Trigonal MgSnF6 from first principles

The starting structure is a calculated one from the Alexandria database (agm005784215).

Our DFT code relaxed the cell in r2SCAN, with our DFT code's soft PAW datasets, plane waves to 500 eV, Gaussian smearing of 0.02 eV. That geometry also served for G0W0@PBEsol (VASP). A copy was also relaxed with PBEsol (our DFT code).

Computing times, on virtual CPUs of a shared AMD EPYC server
Method | k-points | One run
r2SCAN (our DFT code) | 6×6×5 | 32 s on 1 CPU
PBEsol (our DFT code) | 6×6×5 | 20 s on 1 CPU
r2SCAN+D3(BJ) (our DFT code) | 6×6×5 | 18 s on 1 CPU
DD-RSH-CAM (VASP) | 3×3×3 | not given
HSE06 (VASP) | 3×3×3 | not given
G0W0@PBEsol (VASP) | 3×3×3 | not given
QSGW (VASP) | 2×2×2 | not given
RPA@r2SCAN (VASP) | n/a | not given
G0W0+BSE (VASP) | 5×5×4 | not given
One run is the wall time to compute the 8-atom cell from scratch, at fixed geometry with those k-points, plus any analysis of its bands, orbitals and charges, which differs between methods. One run of DD-RSH-CAM (VASP) leaves out the run for its permittivity. Semilocal runs correct the energies, forces and stresses of HSE06 (VASP) for a coarse k-mesh, and a single run's time leaves them out. The time of a method with +BSE in its name includes its semilocal bands and screening, but not the run whose gap it borrows. The RPA's time for a cell covers about twenty starts of its program, on the primitive cell and several k-meshes, which count as one run.

The G0W0@PBEsol gap is rough, as its basis and k-mesh aren't fully converged.

The crystal is trigonal (P312). Its primitive cell in JSON:
{"lattice_angstrom": [[4.9425, 0.0, 0.0], [-2.4713, 4.2804, 0.0], [0.0, 0.0, 4.7088]], "species": ["F", "F", "F", "F", "F", "F", "Mg", "Sn"], "fractional": [[0.0222, 0.3342, 0.2521], [0.6658, 0.688, 0.2521], [0.312, 0.9778, 0.2521], [0.6658, 0.9778, 0.7479], [0.312, 0.3342, 0.7479], [0.0222, 0.688, 0.7479], [0.0, 0.0, 0.0], [0.3333, 0.6667, 0.5]]}

Property | r2SCAN | G0W0@PBEsol | PBEsol
Band gap (eV) | 6.13 | 9.26 | 5.04
Formation energy (eV/atom) | −3.155 | n/a | −2.890
Volume per atom (Å³) | 12.45 | n/a | 12.70
Mean static permittivity | 5.1 | n/a | 5.4

In r2SCAN the gap is indirect; the valence edge is mainly F p. QSGW tends to overestimate gaps. The self-consistent QSGW in the program VASP gives a band gap of 11.59 eV. The hybrid DD-RSH-CAM in the program VASP disagrees on the band gap, giving 12.21 eV. Excitons were added by the Bethe-Salpeter equation (G0W0+BSE, in VASP), on PBEsol bands moved rigidly to the gap of G0W0@PBEsol. In tests, such excitons' binding energies lay up to 35% above those of published calculations. The ions are held still. In a polar crystal their screening weakens the real binding, at times severalfold if it is well under 1 eV. The equation's k-mesh and limited bands can put its refractive index 5% off, or 10% near the absorption edge. Too narrow a borrowed gap puts the excitons too low by as much, and an index too high. In G0W0+BSE, the lowest direct exciton's binding energy is 2.43 eV, the lowest bright exciton's energy is 7.12 eV and the mean refractive index at 589 nm is 1.46. The binding energy counts from the smallest direct gap, and that exciton is dark or weak.

At 0 K, r2SCAN finds no imaginary vibration at the zone centre. The RPA's numerical error is about 5 meV per atom in a crystal with a clear gap and 15 in one without, or at times three times that, so it doesn't resolve smaller differences. In RPA@r2SCAN (VASP), at the r2SCAN geometry, this crystal's formation energy from the elements is −3.085 eV/atom.